Relaxed structures: Y2IrNi3

In Y2IrNi3, every Ir atom was replaced by Zn or Ru. Each began in the structure of Y2IrNi3, and the atoms and the lattice relaxed within its symmetry.

Y2IrNi3 (R-3m), relaxed in rVV10 (VASP):
{"group": "R-3m", "cell": {"a": 5.113, "c": 13.074}, "sites": [["Ir", "3a", 0, 0, 0], ["Ni", "9d", 0, 0.5, 0.5], ["Y", "6c", 0, 0, 0.377]]}

Y2IrNi3 (R-3m), relaxed in revTPSS (VASP):
{"group": "R-3m", "cell": {"a": 5.024, "c": 12.768}, "sites": [["Ir", "3a", 0, 0, 0], ["Ni", "9d", 0, 0.5, 0.5], ["Y", "6c", 0, 0, 0.3765]]}

Y2IrNi3 (R-3m), relaxed in TM (VASP):
{"group": "R-3m", "cell": {"a": 5.033, "c": 12.776}, "sites": [["Ir", "3a", 0, 0, 0], ["Ni", "9d", 0, 0.5, 0.5], ["Y", "6c", 0, 0, 0.3764]]}

Y2IrNi3 (R-3m), relaxed in HISS+SOC (our DFT code):
{"group": "R-3m", "cell": {"a": 5.009, "c": 12.964}, "sites": [["Ir", "3a", 0, 0, 0], ["Ni", "9d", 0, 0.5, 0.5], ["Y", "6c", 0, 0, 0.3777]]}

Y2IrNi3 (R-3m), relaxed in vdW-DF-C09 (SIESTA):
{"group": "R-3m", "cell": {"a": 5.012, "c": 12.75}, "sites": [["Ir", "3a", 0, 0, 0], ["Ni", "9d", 0, 0.5, 0.5], ["Y", "6c", 0, 0, 0.3765]]}

Y2ZnNi3 (R-3m), relaxed in rVV10 (VASP):
{"group": "R-3m", "cell": {"a": 5.29, "c": 12.318}, "sites": [["Ni", "9d", 0, 0.5, 0.5], ["Y", "6c", 0, 0, 0.3743], ["Zn", "3a", 0, 0, 0]]}

Y2ZnNi3 (R-3m), relaxed in TM (VASP):
{"group": "R-3m", "cell": {"a": 5.191, "c": 12.11}, "sites": [["Ni", "9d", 0, 0.5, 0.5], ["Y", "6c", 0, 0, 0.3748], ["Zn", "3a", 0, 0, 0]]}

Y2ZnNi3 (R-3m), relaxed in HSE06 (our DFT code):
{"group": "R-3m", "cell": {"a": 5.306, "c": 11.949}, "sites": [["Ni", "9d", 0, 0.5, 0.5], ["Y", "6c", 0, 0, 0.3711], ["Zn", "3a", 0, 0, 0]]}

Y2ZnNi3 (R-3m), relaxed in HISS+SOC (our DFT code):
{"group": "R-3m", "cell": {"a": 5.319, "c": 11.833}, "sites": [["Ni", "9d", 0, 0.5, 0.5], ["Y", "6c", 0, 0, 0.3698], ["Zn", "3a", 0, 0, 0]]}

Y2ZnNi3 (R-3m), relaxed in vdW-DF-C09 (SIESTA):
{"group": "R-3m", "cell": {"a": 5.152, "c": 12.093}, "sites": [["Ni", "9d", 0, 0.5, 0.5], ["Y", "6c", 0, 0, 0.3754], ["Zn", "3a", 0, 0, 0]]}

Y2RuNi3 (R-3m), relaxed in PBEsol (our DFT code):
{"group": "R-3m", "cell": {"a": 5.009, "c": 12.7}, "sites": [["Ni", "9d", 0, 0.5, 0.5], ["Ru", "3a", 0, 0, 0], ["Y", "6c", 0, 0, 0.3755]]}

Y2RuNi3 (R-3m), relaxed in rVV10 (VASP):
{"group": "R-3m", "cell": {"a": 5.113, "c": 12.984}, "sites": [["Ni", "9d", 0, 0.5, 0.5], ["Ru", "3a", 0, 0, 0], ["Y", "6c", 0, 0, 0.3759]]}

Y2RuNi3 (R-3m), relaxed in revTPSS (VASP):
{"group": "R-3m", "cell": {"a": 5.021, "c": 12.715}, "sites": [["Ni", "9d", 0, 0.5, 0.5], ["Ru", "3a", 0, 0, 0], ["Y", "6c", 0, 0, 0.3757]]}

Y2RuNi3 (R-3m), relaxed in TM (VASP):
{"group": "R-3m", "cell": {"a": 5.034, "c": 12.743}, "sites": [["Ni", "9d", 0, 0.5, 0.5], ["Ru", "3a", 0, 0, 0], ["Y", "6c", 0, 0, 0.3757]]}

Y2RuNi3 (R-3m), relaxed in HSE06 (our DFT code):
{"group": "R-3m", "cell": {"a": 5.03, "c": 12.826}, "sites": [["Ni", "9d", 0, 0.5, 0.5], ["Ru", "3a", 0, 0, 0], ["Y", "6c", 0, 0, 0.3762]]}

Y2RuNi3 (R-3m), relaxed in HISS+SOC (our DFT code):
{"group": "R-3m", "cell": {"a": 5.012, "c": 12.832}, "sites": [["Ni", "9d", 0, 0.5, 0.5], ["Ru", "3a", 0, 0, 0], ["Y", "6c", 0, 0, 0.3766]]}

Y2RuNi3 (R-3m), relaxed in vdW-DF-C09 (SIESTA):
{"group": "R-3m", "cell": {"a": 5.008, "c": 12.683}, "sites": [["Ni", "9d", 0, 0.5, 0.5], ["Ru", "3a", 0, 0, 0], ["Y", "6c", 0, 0, 0.3756]]}
